Crystal record: Zr2SOH2Br2 (Pm)

Zr2SOH2Br2 was derived from ZrSHBr (R3m) by replacing 50% of the S by O in an ordered pattern.

r2SCAN+D3(BJ): meta-GGA DFT (VASP), gave the structure
HSE06+D3: hybrid DFT (VASP), relaxed for itself
rev-vdW-DF2: plane-wave DFT (VASP), relaxed for itself
MACE-MPA-0+D3(BJ): machine-learned potential, relaxed for itself

Computing times, on virtual CPUs of a shared Intel Xeon server
Method | k-points | One run
r2SCAN+D3(BJ) (VASP) | 5×8×4 | 4.3 min on 1 CPU
rev-vdW-DF2 (VASP) | 5×8×4 | 3.3 min on 1 CPU
mTASK (VASP) | 5×8×4 | 3.7 min on 1 CPU
r2SCAN+rVV10 (VASP) | 5×8×4 | 3.1 min on 2 CPUs
HSE06+D3 (VASP) | 2×4×2 | 3.7 min on 4 CPUs
DD-r2SCANH (VASP) | 3×4×2 | 1.8 min on 6 CPUs
MACE-MPA-0+D3(BJ) | n/a | under 1 s on 1 CPU
One run is the wall time to compute the 8-atom cell from scratch, at fixed geometry with those k-points, plus any analysis of its bands, orbitals and charges, which differs between methods. One run of DD-r2SCANH (VASP) leaves out the run for its permittivity. Semilocal runs correct the energies, forces and stresses of HSE06+D3 (VASP) for a coarse k-mesh, and a single run's time leaves them out.

The formation energy's elemental references include the Br2 molecule and the S8 molecule. Optical values are for the mean permittivity over polarisations, from direct transitions, broadened by 0.1 eV or more, and lack excitons, local fields and phonons. They have a k-mesh of their own (8×12×6), which can leave them a few per cent off. For HSE06+D3 they come from its own bands, often on a coarser mesh. The onset of absorption is not the band gap. In tests on known crystals, it was typically 23% too low in PBEsol and 8% too low in r2SCAN, but 9% too high with the hybrid HSE06. In tests on transparent crystals, the index at 589 nm was typically 11% too high in PBEsol and 6% too high in r2SCAN, and 3 or 4% off with the hybrid HSE06. HSE06+D3 (VASP): In tests on layered crystals, this functional mostly had a layer's own lattice within 1%, but put the layers 2 to 3% too far apart. The HSE06+D3 k-mesh is coarse, which can put its gap about 0.1 eV off.

The crystal is monoclinic (Pm). Its primitive cell in extended XYZ format, in Å:
8
Lattice="5.9854 0 -0.0032 0 3.4645 0 -1.8352 0 6.6095" pbc="T T T"
H 2.117 0 6.478
H -0.809 1.732 6.56
O 4.977 1.732 1.032
S 2.008 0 1.703
Br 3.175 1.732 4.665
Br 0.132 0 4.768
Zr 5.919 0 0.141
Zr 3.048 1.732 0.106

Property | r2SCAN+D3(BJ) | HSE06+D3 | rev-vdW-DF2 | MACE-MPA-0+D3(BJ)
Band gap (eV) | 2.67 | 3.31 | 2.27 | n/a
Formation energy (eV/atom) | −1.731 | n/a | −1.626 | −1.604
Volume per atom (Å³) | 17.13 | 17.24 | 17.10 | 16.90
Onset of strong absorption (10 per μm), in eV | 3.01 | 3.69 | 2.63 | n/a
Reflectance at 589 nm (%) | 21.6 | 18.1 | 25.3 | n/a
Refractive index at 589 nm | 2.73 | 2.48 | 3.03 | n/a

In r2SCAN+D3(BJ) the gap is indirect; the conduction edge is mainly Zr d.

At 0 K, rev-vdW-DF2 finds no imaginary vibration at the zone centre.